Relaxed structures from a DFT study of interstitial Zn in As2Se3 (C2/m)

They can include metastable forms and reference structures, such as a clean host or a free molecule. Learned potentials proposed many of the starting structures, and made any amorphous part.

A periodic cell (As20Se30Zn, charge +2), relaxed in r2SCAN+rVV10:
51
Lattice="-0.8078 0 9.4708 6.8407 -9.333 0.0162 6.8407 9.333 0.0162" pbc="T T T"
Se 5.059 -5.6 0.279
Se 5.059 -1.865 0.28
Se 11.828 0.024 0.33
Se 4.987 1.842 0.313
Se 4.998 5.601 0.372
As 9.391 -3.731 1.121
As 2.763 -1.905 1.263
As 9.497 0.085 1.317
As 2.655 1.784 1.301
As 9.603 3.773 1.279
Se 7.046 -3.733 2.7
Se 7.038 -7.445 2.757
Se 7.035 -0.022 2.752
Se 7.132 3.827 2.765
Se 7.134 7.372 2.767
Zn 5.12 5.601 2.966
Se 3.615 -3.734 3.172
Se 10.281 -1.792 3.213
Se 3.388 0.028 3.229
Se 10.223 1.836 3.248
Se 3.443 3.658 3.199
As 8.021 -5.551 4.086
As 8.019 -1.914 4.083
As 1.159 0.035 4.105
As 7.992 1.831 4.12
As 8.288 5.599 4.183
As 4.853 -5.605 5.396
As 4.854 -1.861 5.396
As 11.661 0.007 5.425
As 4.822 1.86 5.411
As 4.867 5.601 5.592
Se 9.429 -3.731 6.27
Se 2.607 -1.859 6.257
Se 9.417 -0.012 6.333
Se 2.577 1.879 6.316
Se 9.447 3.725 6.274
Se 5.801 -7.479 6.78
Se 5.812 -3.734 6.758
Se 5.802 0.011 6.782
Se 5.826 3.695 6.815
Se 5.825 7.507 6.815
As 3.374 -3.734 8.091
As 10.146 -1.78 8.171
As 3.375 -0.009 8.173
As 10.215 1.873 8.19
As 3.306 3.646 8.159
Se 7.812 -5.618 9.119
Se 7.812 -1.85 9.116
Se 1.025 -0.048 9.169
Se 7.865 1.913 9.184
Se 7.886 5.598 9.177

A periodic cell (As20Se30Zn), relaxed in r2SCAN+rVV10:
51
Lattice="-0.8078 0 9.4708 6.8407 -9.333 0.0162 6.8407 9.333 0.0162" pbc="T T T"
Se 4.924 -1.935 0.325
Se 4.968 1.791 0.28
Se 4.916 -5.6 0.368
Se 11.766 0.024 0.419
Se 4.972 5.56 0.36
As 9.462 -3.77 1.192
As 9.401 0.003 1.234
As 2.64 1.822 1.228
As 9.509 3.649 1.329
As 2.608 -1.903 1.362
Se 6.945 -0.03 2.702
Se 7.071 -7.407 2.812
Se 6.977 -3.852 2.771
Se 7.018 3.695 2.871
Se 7.088 7.444 2.862
Se 10.129 -1.914 2.961
Se 3.482 -3.776 3.14
Se 3.422 -0.015 3.132
Se 10.205 1.784 3.146
Se 3.442 3.719 3.145
As 7.938 -1.913 3.977
As 1.235 0.029 4.101
As 8.007 1.762 4.103
As 8.065 -5.586 4.158
As 8.216 5.647 4.246
Zn 5.381 4.36 4.632
As 4.783 6.649 5.17
As 4.916 -5.67 5.502
As 4.855 -2.007 5.46
As 4.953 1.557 5.524
As 11.943 -0.102 5.677
Se 9.619 -3.607 6.239
Se 2.55 -1.922 6.204
Se 9.45 3.643 6.227
Se 9.602 -0.032 6.313
Se 2.651 1.812 6.264
Se 5.785 -3.798 6.845
Se 5.954 3.358 6.76
Se 5.777 -0.266 6.938
Se 5.89 -7.327 6.997
Se 6.023 7.548 7.16
As 3.405 3.692 8.035
As 3.218 -3.781 8.197
As 10.222 -1.904 8.23
As 3.282 -0.049 8.231
As 10.184 1.803 8.172
Se 7.889 -5.668 8.978
Se 7.852 -1.927 9.039
Se 7.809 1.843 9.086
Se 0.933 -0.017 9.197
Se 7.781 5.568 9.19

A periodic cell (As20Se30Zn, charge +2), relaxed in r2SCAN+rVV10:
51
Lattice="-0.8078 0 9.4708 6.8407 -9.333 0.0162 6.8407 9.333 0.0162" pbc="T T T"
Se 5.019 -5.615 0.297
Se 5.022 -1.877 0.296
Se 11.86 0.018 0.313
Se 5.093 1.866 0.309
Se 5.026 5.612 0.294
As 9.532 -3.678 1.32
As 2.692 -1.927 1.308
As 9.492 0.023 1.338
As 9.488 3.709 1.334
As 2.863 1.863 1.361
Se 7.051 -7.466 2.681
Se 7.055 -3.727 2.661
Se 7.065 0.001 2.66
Se 7.063 3.732 2.657
Se 7.051 7.46 2.661
Se 3.403 -3.745 3.175
Se 10.248 -1.856 3.196
Se 3.449 -0.009 3.189
Se 10.241 1.867 3.183
Se 3.452 3.739 3.191
As 8.041 -5.574 4.015
As 7.997 -1.872 4.032
As 1.197 -0.027 3.999
As 7.992 5.606 4.031
As 8.012 1.868 4.056
As 4.84 -5.572 5.449
As 4.877 -1.875 5.427
As 4.853 1.867 5.394
As 4.873 5.606 5.422
As 11.672 -0.029 5.459
Se 9.47 -3.741 6.298
Se 2.631 -1.859 6.28
Se 9.425 -0.003 6.285
Se 2.632 1.868 6.282
Se 9.43 3.739 6.282
Se 5.831 -7.468 6.776
Se 5.827 -3.726 6.797
Se 5.81 0.003 6.796
Se 5.812 3.73 6.792
Se 5.825 7.46 6.788
As 3.35 -3.673 8.14
As 3.401 0.023 8.124
As 10.021 1.868 8.097
As 3.405 3.713 8.124
As 10.192 -1.927 8.156
Se 7.871 -5.619 9.173
Se 7.863 -1.883 9.171
Se 1.026 0.02 9.156
Se 7.794 1.864 9.153
Se 7.862 5.612 9.167
Zn 6.035 -7.466 9.456

A periodic cell (As20Se30Zn, charge +2), relaxed in HSE06:
51
Lattice="-0.8078 0 9.4708 6.8407 -9.333 0.0162 6.8407 9.333 0.0162" pbc="T T T"
Zn 6.84 -3.733 0.049
Se 4.985 -5.578 0.303
Se 4.983 -1.879 0.305
Se 11.827 0.012 0.327
Se 4.983 1.854 0.309
Se 5.052 5.599 0.321
As 9.694 -3.732 1.422
As 2.653 -1.892 1.372
As 9.543 0.072 1.372
As 2.699 1.796 1.355
As 9.495 3.763 1.388
Se 7.078 -7.48 2.735
Se 7.069 -3.735 2.728
Se 7.076 0.014 2.726
Se 7.096 3.738 2.718
Se 7.095 7.463 2.724
Se 3.415 -3.735 3.206
Se 10.299 -1.866 3.228
Se 3.419 -0.007 3.204
Se 10.257 1.872 3.222
Se 3.462 3.733 3.212
As 8.067 -5.628 4.048
As 8.06 -1.84 4.041
As 1.189 0.001 4.065
As 8.024 1.866 4.076
As 8.043 5.6 4.105
As 4.81 -5.625 5.502
As 4.808 -1.842 5.501
As 11.695 -0.001 5.49
As 4.849 1.868 5.473
As 4.84 5.6 5.452
Se 9.459 -3.731 6.336
Se 2.568 -1.864 6.301
Se 9.457 -0.009 6.328
Se 2.61 1.878 6.307
Se 9.411 3.731 6.323
Se 5.792 -7.479 6.824
Se 5.794 -3.734 6.824
Se 5.788 0.012 6.825
Se 5.779 3.737 6.832
Se 5.78 7.462 6.834
As 3.168 -3.738 8.128
As 10.202 -1.897 8.176
As 3.323 0.063 8.175
As 10.162 1.796 8.187
As 3.356 3.76 8.155
Se 7.875 -5.588 9.229
Se 7.876 -1.882 9.232
Se 1.034 0.006 9.219
Se 7.876 1.858 9.232
Se 7.804 5.598 9.222

A periodic cell (As20Se30Zn, charge +1, net moment 1 μB), relaxed in HSE06:
51
Lattice="-0.8078 0 9.4708 6.8407 -9.333 0.0162 6.8407 9.333 0.0162" pbc="T T T"
Se 4.938 -1.856 0.334
Se 11.809 0.015 0.329
Se 4.963 -5.584 0.374
Se 5.047 1.776 0.668
Se 5.051 5.682 0.655
As 9.463 -3.75 1.389
As 2.639 -1.874 1.358
As 9.502 0.037 1.356
As 2.612 1.876 1.378
As 9.503 3.751 1.363
Se 7.046 0.005 2.715
Se 7.026 3.736 2.727
Se 7.008 7.467 2.719
Se 6.998 -7.488 2.771
Se 7.011 -3.685 2.781
Se 3.358 -3.719 3.241
Se 10.209 -1.817 3.322
Se 3.326 -0.045 3.266
Se 10.215 1.883 3.271
Se 3.294 3.734 3.259
As 7.908 -5.592 4.123
As 7.96 -1.829 4.125
As 1.087 -0.023 4.095
As 7.975 1.887 4.066
As 7.957 5.592 4.063
As 4.701 1.812 5.288
As 4.653 5.683 5.25
As 11.603 0.021 5.445
As 4.784 -5.588 5.465
As 4.786 -1.868 5.46
Se 9.283 -3.622 6.22
Se 2.46 1.767 6.186
Se 9.399 3.747 6.349
Se 2.565 -1.837 6.418
Se 9.4 -0.008 6.441
Se 5.847 3.732 6.372
Se 5.74 0.032 6.703
Se 5.731 7.447 6.654
Se 5.745 -7.452 6.792
Se 5.746 -3.725 6.809
Zn 2.313 3.729 7.576
As 3.288 -3.762 8.23
As 10.112 -1.756 8.199
As 3.256 -0.093 8.195
As 10.152 1.915 8.246
As 4.433 3.726 8.741
Se 7.853 -1.837 9.228
Se 0.991 -0.004 9.207
Se 7.827 5.575 9.238
Se 7.842 1.881 9.253
Se 7.633 -5.582 9.44

A periodic cell (As20Se30Zn), relaxed in HSE06:
51
Lattice="-0.8078 0 9.4708 6.8407 -9.333 0.0162 6.8407 9.333 0.0162" pbc="T T T"
Se 4.981 -5.59 0.329
Se 4.927 -1.857 0.328
Se 11.777 0.011 0.334
Se 4.954 1.762 0.728
Se 4.958 5.714 0.717
As 2.627 -1.854 1.349
As 9.503 3.745 1.343
As 9.407 -3.763 1.363
As 9.475 0.008 1.359
As 2.56 1.906 1.35
Se 7.012 -0.004 2.734
Se 7.058 3.74 2.7
Se 6.998 7.485 2.737
Se 6.904 -7.476 2.864
Se 6.91 -3.703 2.866
Se 3.36 -3.71 3.235
Se 3.303 -0.043 3.247
Se 3.255 3.739 3.249
Se 10.16 -1.812 3.271
Se 10.207 1.864 3.259
As 7.936 -1.84 4.136
As 1.081 -0.01 4.119
As 7.972 1.882 4.061
As 7.966 5.6 4.06
As 7.878 -5.592 4.168
As 4.702 1.811 5.212
As 4.693 5.669 5.204
As 4.772 -5.591 5.475
As 4.773 -1.854 5.462
As 11.603 0.002 5.464
Se 9.345 -3.665 6.223
Se 2.508 1.811 6.201
Se 5.882 3.737 6.2
Se 9.381 3.745 6.325
Se 2.559 -1.819 6.415
Se 9.395 -0.031 6.43
Se 5.744 0.044 6.687
Se 5.74 7.437 6.672
Se 5.724 -7.461 6.806
Se 5.728 -3.722 6.813
Zn 2.669 3.736 7.684
As 3.268 -3.749 8.231
As 10.106 -1.803 8.203
As 3.261 -0.049 8.195
As 10.113 1.897 8.248
As 4.759 3.734 8.883
Se 7.835 -1.854 9.191
Se 0.987 0.007 9.172
Se 7.805 5.574 9.25
Se 7.721 -5.59 9.342
Se 7.806 1.896 9.256

A periodic cell (As20Se30Zn, charge +2), relaxed in DD-RSH-CAM:
51
Lattice="-0.8078 0 9.4708 6.8407 -9.333 0.0162 6.8407 9.333 0.0162" pbc="T T T"
Zn 6.84 -3.732 0.049
Se 4.973 -5.587 0.305
Se 4.972 -1.871 0.308
Se 11.837 0.014 0.324
Se 4.993 1.852 0.306
Se 5.064 5.598 0.32
As 9.696 -3.732 1.423
As 2.636 -1.89 1.376
As 9.542 0.068 1.375
As 2.698 1.799 1.359
As 9.478 3.76 1.392
Se 7.083 -7.477 2.735
Se 7.081 0.011 2.726
Se 7.092 3.738 2.725
Se 7.092 7.463 2.73
Se 7.072 -3.735 2.751
Se 3.419 -3.735 3.21
Se 10.307 -1.863 3.236
Se 3.423 -0.01 3.211
Se 10.261 1.875 3.229
Se 3.471 3.73 3.22
As 8.073 -5.632 4.068
As 8.066 -1.836 4.061
As 1.188 0.002 4.078
As 8.023 1.864 4.088
As 8.045 5.6 4.118
As 4.838 5.599 5.438
As 4.804 -5.628 5.481
As 4.803 -1.838 5.481
As 11.696 0.001 5.478
As 4.85 1.866 5.46
Se 9.455 -3.731 6.331
Se 2.559 -1.862 6.294
Se 9.453 -0.011 6.321
Se 2.606 1.88 6.3
Se 9.402 3.728 6.315
Se 5.787 -7.476 6.824
Se 5.791 -3.734 6.801
Se 5.782 0.01 6.824
Se 5.783 3.736 6.826
Se 5.783 7.463 6.828
As 3.166 -3.737 8.127
As 10.219 -1.894 8.172
As 3.324 0.06 8.171
As 10.162 1.799 8.184
As 3.373 3.758 8.151
Se 7.885 -5.597 9.227
Se 7.888 -1.873 9.229
Se 1.023 0.008 9.222
Se 7.866 1.856 9.235
Se 7.793 5.598 9.223

A periodic cell (As20Se30Zn, charge +1, net moment 1 μB), relaxed in DD-RSH-CAM:
51
Lattice="-0.8078 0 9.4708 6.8407 -9.333 0.0162 6.8407 9.333 0.0162" pbc="T T T"
Se 4.945 -1.856 0.328
Se 11.816 0.014 0.324
Se 4.969 -5.584 0.37
Se 5.046 1.766 0.669
Se 5.05 5.692 0.656
As 9.45 -3.743 1.4
As 2.633 -1.874 1.355
As 9.497 0.036 1.354
As 2.599 1.871 1.39
As 9.5 3.75 1.361
Se 7.05 0.008 2.713
Se 7.034 3.735 2.724
Se 7.012 7.465 2.716
Se 7.007 -7.492 2.773
Se 7.02 -3.681 2.785
Se 3.369 -3.72 3.244
Se 10.216 -1.813 3.322
Se 3.332 -0.047 3.268
Se 10.227 1.884 3.272
Se 3.305 3.734 3.267
As 7.915 -5.592 4.14
As 7.963 -1.822 4.141
As 1.089 -0.03 4.111
As 7.982 1.89 4.078
As 7.964 5.59 4.075
As 4.651 5.685 5.234
As 4.699 1.81 5.271
As 4.778 -5.588 5.449
As 11.6 0.021 5.438
As 4.783 -1.869 5.453
Se 9.276 -3.614 6.211
Se 2.453 1.758 6.176
Se 9.388 3.746 6.338
Se 2.557 -1.839 6.411
Se 9.392 -0.006 6.434
Se 5.851 3.731 6.353
Se 5.734 0.034 6.711
Se 5.724 7.444 6.663
Se 5.741 -7.448 6.794
Se 5.742 -3.728 6.811
Zn 2.305 3.728 7.589
As 3.294 -3.757 8.222
As 10.122 -1.769 8.198
As 3.266 -0.08 8.194
As 10.157 1.911 8.237
As 4.461 3.727 8.745
Se 7.845 -1.839 9.232
Se 0.983 -0.002 9.21
Se 7.835 1.882 9.248
Se 7.821 5.576 9.235
Se 7.607 -5.582 9.459

A periodic cell (As20Se30Zn), relaxed in DD-RSH-CAM:
51
Lattice="-0.8078 0 9.4708 6.8407 -9.333 0.0162 6.8407 9.333 0.0162" pbc="T T T"
Se 4.982 -5.588 0.328
Se 4.93 -1.857 0.324
Se 11.783 0.011 0.329
Se 4.958 1.739 0.71
Se 4.963 5.734 0.697
As 2.616 -1.854 1.343
As 9.397 -3.755 1.383
As 9.469 0.006 1.353
As 2.55 1.896 1.371
As 9.501 3.746 1.353
Se 7.017 0 2.731
Se 7.055 3.739 2.706
Se 7 7.479 2.733
Se 6.912 -7.475 2.845
Se 6.92 -3.702 2.847
Se 3.379 -3.708 3.24
Se 3.311 -0.042 3.247
Se 10.173 -1.812 3.275
Se 10.228 1.865 3.264
Se 3.284 3.738 3.264
As 7.94 -1.835 4.136
As 1.082 -0.015 4.118
As 7.988 1.886 4.073
As 7.98 5.595 4.071
As 7.893 -5.591 4.164
As 4.696 1.799 5.21
As 4.683 5.68 5.199
As 4.761 -5.59 5.453
As 4.775 -1.85 5.453
As 11.602 -0.001 5.453
Se 9.333 -3.646 6.212
Se 2.495 1.791 6.189
Se 5.865 3.736 6.213
Se 9.365 3.745 6.314
Se 2.553 -1.822 6.396
Se 9.389 -0.027 6.413
Se 5.731 0.043 6.713
Se 5.727 7.437 6.693
Se 5.711 -7.459 6.805
Se 5.716 -3.723 6.815
Zn 2.66 3.735 7.703
As 3.272 -3.741 8.22
As 10.119 -1.817 8.203
As 3.27 -0.034 8.198
As 10.118 1.891 8.236
As 4.804 3.733 8.897
Se 7.828 -1.863 9.201
Se 0.976 0.016 9.182
Se 7.801 5.579 9.249
Se 7.804 1.89 9.257
Se 7.686 -5.588 9.367

A periodic cell (As20Se30Zn, charge +2), relaxed in HSE06:
51
Lattice="-0.8078 0 9.4708 6.8407 -9.333 0.0162 6.8407 9.333 0.0162" pbc="T T T"
Se 5.01 -5.604 0.269
Se 4.999 -1.877 0.267
Se 11.85 0.004 0.285
Se 5.074 1.866 0.274
Se 5.004 5.61 0.264
As 9.556 -3.67 1.322
As 2.715 -1.939 1.311
As 9.528 0.036 1.336
As 9.522 3.696 1.333
As 2.871 1.861 1.359
Se 7.088 -7.465 2.688
Se 7.093 -3.716 2.674
Se 7.108 0 2.673
Se 7.106 3.731 2.67
Se 7.087 7.449 2.676
Se 3.412 -3.743 3.169
Se 10.253 -1.855 3.188
Se 3.453 -0.005 3.187
Se 10.255 1.868 3.181
Se 3.454 3.735 3.19
As 8.063 -5.566 4.009
As 8.021 -1.868 4.04
As 1.22 -0.034 3.991
As 8.035 1.866 4.049
As 8.02 5.6 4.036
As 4.851 -1.87 5.422
As 4.83 1.867 5.404
As 4.847 5.601 5.415
As 4.818 -5.565 5.453
As 11.652 -0.035 5.464
Se 9.462 -3.74 6.302
Se 2.622 -1.859 6.284
Se 9.424 -0.001 6.285
Se 2.617 1.867 6.284
Se 9.428 3.736 6.284
Se 5.794 -7.467 6.773
Se 5.792 -3.716 6.782
Se 5.769 0.002 6.783
Se 5.769 3.732 6.779
Se 5.789 7.45 6.773
As 3.328 -3.66 8.137
As 3.368 0.035 8.125
As 10.01 1.869 8.098
As 3.369 3.703 8.125
As 10.169 -1.941 8.154
Se 7.879 -5.609 9.201
Se 7.886 -1.882 9.2
Se 1.035 0.012 9.185
Se 7.811 1.865 9.186
Se 7.884 5.613 9.196
Zn 6.032 -7.466 9.459
